Relaxed structures: SrZn3Sb3

In SrZn3Sb3, one Sb atom in 12 was replaced by Ga or Pb. All runs used one cell of 28 atoms, in which the atoms and the lattice relaxed.

SrZn3Sb3 (R-3), relaxed in r2SCAN:
{"group": "R-3", "cell": {"a": 7.569, "c": 23.773}, "sites": [["Sb", "18f", 0.0015, 0.6783, 0.4104], ["Sr", "6c", 0, 0, 0.166], ["Zn", "18f", 0.0015, 0.6573, 0.6285]]}

SrZn3Sb3 (R-3), relaxed in PBEsol:
{"group": "R-3", "cell": {"a": 7.495, "c": 23.28}, "sites": [["Sb", "18f", 0.0011, 0.6842, 0.412], ["Sr", "6c", 0, 0, 0.1662], ["Zn", "18f", 0.0011, 0.6515, 0.6285]]}

Ga substituting for Sb in SrZn3Sb3 (R-3), 1 in 12, relaxed in r2SCAN:
28
Lattice="-3.8867 6.3638 0.2004 7.7879 0.0091 -0.3246 0.6625 -4.3333 -15.8442" pbc="T T T"
Zn 6.571 -2.268 -15.104
Zn 3.132 -0.074 -14.964
Zn -0.881 2.015 -14.875
Sb 1.523 -2.19 -14.525
Sb 5.646 -0.042 -14.041
Sb 1.592 1.883 -13.903
Sr 4.152 -2.19 -12.12
Sr 4.25 2.226 -12.024
Sb 6.833 -2.038 -10.037
Sb 2.86 -0.004 -9.914
Sb -0.924 2.033 -9.699
Zn 5.411 0.007 -9.037
Zn 1.639 -2.187 -8.91
Zn 1.653 2.162 -8.89
Zn 2.917 -0.101 -7.169
Zn 2.897 4.293 -7.105
Zn -0.855 2.108 -6.971
Sb 5.481 0.077 -6.3
Sb 1.72 2.073 -6.146
Sb -2.305 4.141 -5.966
Sr 0.36 -0.049 -3.998
Sr 0.387 4.202 -4.006
Sb 2.957 -0.205 -1.937
Sb 2.946 4.348 -1.871
Zn 1.699 2.056 -1.321
Ga -0.78 2.117 -1.208
Zn 5.399 -0.022 -0.926
Zn -2.386 4.183 -0.589

Ga substituting for Sb in SrZn3Sb3 (R-3), 1 in 12, relaxed in PBEsol:
28
Lattice="-3.8581 6.2921 0.2246 7.7309 0.0092 -0.3671 0.7579 -4.2941 -15.5114" pbc="T T T"
Zn 6.598 -2.27 -14.803
Zn 3.25 -0.082 -14.659
Zn -0.787 2.01 -14.566
Sb 1.593 -2.149 -14.196
Sb 5.751 -0.033 -13.716
Sb 1.663 1.802 -13.583
Sr 4.193 -2.184 -11.915
Sr 4.305 2.215 -11.775
Sb 6.872 -1.962 -9.907
Sb 2.889 -0.014 -9.779
Sb -0.804 1.964 -9.513
Zn 5.41 0.015 -8.863
Zn 1.722 -2.198 -8.744
Zn 1.763 2.162 -8.726
Zn 2.868 -0.137 -7.051
Zn 2.849 4.278 -6.967
Zn -0.82 2.074 -6.805
Sb 5.404 0.107 -6.152
Sb 1.748 2.043 -5.998
Sb -2.314 4.059 -5.794
Sr 0.355 -0.038 -3.917
Sr 0.38 4.12 -3.915
Sb 2.971 -0.193 -1.94
Sb 2.96 4.281 -1.861
Zn 1.694 2.03 -1.29
Ga -0.782 2.086 -1.207
Zn 5.413 -0.015 -0.955
Zn -2.314 4.128 -0.559

Pb substituting for Sb in SrZn3Sb3 (R-3), 1 in 12, relaxed in r2SCAN:
28
Lattice="-3.7586 6.4802 0.0546 7.5486 0.0182 -0.0845 0.1646 -4.3559 -16.0968" pbc="T T T"
Zn 6.339 -2.222 -15.486
Zn 2.748 -0.003 -15.106
Zn -1.16 2.17 -15.085
Sb 1.296 -2.117 -14.303
Sb 5.288 -0.061 -14.169
Sb 1.37 2.132 -14.187
Sr 3.83 -2.176 -12.059
Sr 3.91 2.184 -12.074
Sb 6.421 -2.102 -9.971
Sb 2.518 0.02 -9.946
Sb -1.096 2.062 -9.875
Zn 1.402 -2.231 -9.015
Zn 5.045 -0.004 -9.048
Zn 1.407 2.229 -8.924
Zn 2.62 -0.069 -7.207
Zn 2.611 4.376 -7.174
Zn -1.003 2.163 -7.14
Sb 5.141 0.101 -6.303
Sb 1.502 2.141 -6.18
Sb -2.406 4.238 -6.211
Sr 0.17 4.394 -4.15
Sr 0.132 -0.09 -4.113
Pb -1.532 2.188 -2.103
Sb 2.543 -0.042 -1.823
Sb 2.556 4.285 -1.81
Zn 1.191 2.122 -0.882
Zn 5.047 -0.055 -0.794
Zn -2.525 4.358 -0.634

Pb substituting for Sb in SrZn3Sb3 (R-3), 1 in 12, relaxed in PBEsol:
28
Lattice="-3.6835 6.4165 0.0504 7.4361 0.0402 -0.0737 0.1309 -4.3236 -15.7017" pbc="T T T"
Zn 6.246 -2.205 -15.237
Zn 2.787 -0.022 -14.703
Zn -1.138 2.168 -14.692
Sb 1.235 -2.066 -13.943
Sb 1.401 2.119 -13.848
Sb 5.334 -0.092 -13.734
Sr 3.728 -2.174 -11.777
Sr 3.885 2.162 -11.764
Sb 2.396 0.023 -9.751
Sb 6.305 -2.061 -9.742
Sb -1.044 1.988 -9.632
Zn 1.38 -2.25 -8.788
Zn 4.905 0.002 -8.829
Zn 1.418 2.231 -8.626
Zn 2.551 -0.079 -7.036
Zn 2.566 4.38 -6.968
Zn -0.916 2.148 -6.916
Sb 5.04 0.165 -6.103
Sb -2.36 4.179 -6.006
Sb 1.563 2.132 -5.909
Sr 0.103 -0.091 -3.971
Sr 0.192 4.393 -3.993
Pb 5.607 2.251 -2.34
Sb 2.494 0.021 -1.782
Sb 2.576 4.163 -1.772
Zn 0.95 2.123 -0.963
Zn 5.025 -0.068 -0.828
Zn -2.422 4.363 -0.57
